Relaxed structures: Ti5Ru4Al

Films of Ti5Ru4Al with (110) faces were cut to different thicknesses. Each has the bulk's composition, and bare surfaces. The in-plane lattice was held at the bulk's, and all atoms relaxed.

The (110) surface of Ti5Ru4Al (P4/mmm), 4.3 Å film, relaxed in r2SCAN:
20
Lattice="15.4641 0 0 0 4.3596 0 0 0 15.1634" pbc="T T F"
Ti 0 2.18 6.531
Ti 2.977 2.18 6.53
Ti 5.907 2.18 6.492
Ti 9.558 2.18 6.492
Ti 12.487 2.18 6.53
Ru 1.53 0 6.636
Ru 4.603 0 6.614
Al 7.732 0 6.573
Ru 10.861 0 6.614
Ru 13.934 0 6.636
Ru 1.53 2.18 8.528
Ru 4.603 2.18 8.55
Ru 10.861 2.18 8.55
Ru 13.934 2.18 8.528
Ti 0 0 8.632
Ti 2.977 0 8.634
Ti 12.487 0 8.634
Al 7.732 2.18 8.591
Ti 5.907 0 8.671
Ti 9.558 0 8.671

The (110) surface of Ti5Ru4Al (P4/mmm), 4.3 Å film, relaxed in PBEsol:
20
Lattice="15.4119 0 0 0 4.3268 0 0 0 15.1634" pbc="T T F"
Ti 0 2.163 6.535
Ti 2.965 2.163 6.53
Ti 5.878 2.163 6.495
Ti 9.534 2.163 6.495
Ti 12.447 2.163 6.53
Ru 1.519 0 6.642
Ru 4.57 0 6.625
Al 7.706 0 6.587
Ru 10.842 0 6.625
Ru 13.892 0 6.642
Ru 1.519 2.163 8.521
Ru 4.57 2.163 8.538
Ru 10.842 2.163 8.538
Ru 13.892 2.163 8.521
Ti 0 0 8.628
Ti 2.965 0 8.633
Ti 12.447 0 8.633
Al 7.706 2.163 8.576
Ti 5.878 0 8.668
Ti 9.534 0 8.668

The (110) surface of Ti5Ru4Al (P4/mmm), 6.5 Å film, relaxed in r2SCAN:
30
Lattice="15.4641 0 0 0 4.3596 0 0 0 17.3268" pbc="T T F"
Al 7.732 0 6.392
Ti 5.976 2.18 6.443
Ti 9.488 2.18 6.443
Ti 0 2.18 6.493
Ti 3.025 2.18 6.472
Ti 12.44 2.18 6.472
Ru 1.543 0 6.629
Ru 4.633 0 6.594
Ru 10.831 0 6.594
Ru 13.921 0 6.629
Ti 0 0 8.663
Ti 3.025 0 8.663
Ti 6.016 0 8.663
Ti 9.448 0 8.663
Ti 12.439 0 8.663
Ru 1.541 2.18 8.663
Ru 4.634 2.18 8.663
Al 7.732 2.18 8.663
Ru 10.83 2.18 8.663
Ru 13.923 2.18 8.663
Ru 1.543 0 10.698
Ru 4.633 0 10.732
Ru 10.831 0 10.732
Ru 13.921 0 10.698
Ti 0 2.18 10.834
Al 7.732 0 10.935
Ti 3.025 2.18 10.855
Ti 5.976 2.18 10.883
Ti 9.488 2.18 10.883
Ti 12.44 2.18 10.855

The (110) surface of Ti5Ru4Al (P4/mmm), 6.5 Å film, relaxed in PBEsol:
30
Lattice="15.4119 0 0 0 4.3268 0 0 0 17.3268" pbc="T T F"
Al 7.706 0 6.404
Ti 0 2.163 6.499
Ti 3.001 2.163 6.49
Ti 5.936 2.163 6.463
Ti 9.476 2.163 6.463
Ti 12.411 2.163 6.49
Ru 1.532 0 6.637
Ru 4.604 0 6.607
Ru 10.808 0 6.607
Ru 13.88 0 6.637
Ti 0 0 8.663
Ti 3.012 0 8.663
Ti 6.001 0 8.663
Ti 9.411 0 8.663
Ti 12.4 0 8.663
Ru 1.533 2.163 8.663
Ru 4.608 2.163 8.663
Al 7.706 2.163 8.663
Ru 10.804 2.163 8.663
Ru 13.879 2.163 8.663
Ru 1.532 0 10.689
Ru 4.604 0 10.72
Ru 10.808 0 10.72
Ru 13.88 0 10.689
Ti 0 2.163 10.828
Ti 3.001 2.163 10.837
Ti 12.411 2.163 10.837
Al 7.706 0 10.923
Ti 5.936 2.163 10.863
Ti 9.476 2.163 10.863

The (110) surface of Ti5Ru4Al (P4/mmm), 8.7 Å film, relaxed in r2SCAN:
40
Lattice="15.4641 0 0 0 4.3596 0 0 0 19.4903" pbc="T T F"
Al 7.732 0 6.321
Ti 5.964 2.18 6.42
Ti 9.5 2.18 6.42
Ti 0 2.18 6.485
Ti 3.039 2.18 6.46
Ti 12.425 2.18 6.46
Ru 1.536 0 6.646
Ru 4.625 0 6.602
Ru 10.839 0 6.602
Ru 13.929 0 6.646
Ti 0 0 8.635
Ti 3.036 0 8.629
Ti 6.054 0 8.592
Ti 9.411 0 8.592
Ti 12.429 0 8.629
Al 7.732 2.18 8.612
Ru 1.548 2.18 8.664
Ru 4.64 2.18 8.65
Ru 10.824 2.18 8.65
Ru 13.917 2.18 8.664
Ru 1.548 0 10.826
Ru 4.64 0 10.84
Ru 10.824 0 10.84
Ru 13.917 0 10.826
Al 7.732 0 10.879
Ti 0 2.18 10.856
Ti 3.036 2.18 10.861
Ti 6.054 2.18 10.898
Ti 9.411 2.18 10.898
Ti 12.429 2.18 10.861
Ru 1.536 2.18 12.845
Ru 13.929 2.18 12.845
Ru 4.625 2.18 12.888
Ru 10.839 2.18 12.888
Ti 0 0 13.006
Ti 3.039 0 13.03
Ti 12.425 0 13.03
Ti 5.964 0 13.07
Ti 9.5 0 13.07
Al 7.732 2.18 13.169

The (110) surface of Ti5Ru4Al (P4/mmm), 8.7 Å film, relaxed in PBEsol:
40
Lattice="15.4119 0 0 0 4.3268 0 0 0 19.4903" pbc="T T F"
Al 7.706 0 6.356
Ti 5.923 2.163 6.446
Ti 9.489 2.163 6.446
Ti 0 2.163 6.5
Ti 3.015 2.163 6.485
Ti 12.397 2.163 6.485
Ru 4.591 0 6.625
Ru 10.821 0 6.625
Ru 1.525 0 6.662
Ru 13.887 0 6.662
Ti 0 0 8.644
Ti 3.021 0 8.641
Ti 6.03 0 8.605
Ti 9.381 0 8.605
Ti 12.391 0 8.641
Al 7.706 2.163 8.608
Ru 1.538 2.163 8.67
Ru 4.613 2.163 8.658
Ru 10.799 2.163 8.658
Ru 13.874 2.163 8.67
Ru 1.538 0 10.82
Ru 4.613 0 10.832
Ru 10.799 0 10.832
Ru 13.874 0 10.82
Ti 0 2.163 10.846
Ti 3.021 2.163 10.849
Ti 12.391 2.163 10.849
Al 7.706 0 10.882
Ti 6.03 2.163 10.885
Ti 9.381 2.163 10.885
Ru 1.525 2.163 12.829
Ru 13.887 2.163 12.829
Ru 4.591 2.163 12.865
Ru 10.821 2.163 12.865
Ti 0 0 12.99
Ti 3.015 0 13.006
Ti 5.923 0 13.044
Ti 9.489 0 13.044
Ti 12.397 0 13.006
Al 7.706 2.163 13.135
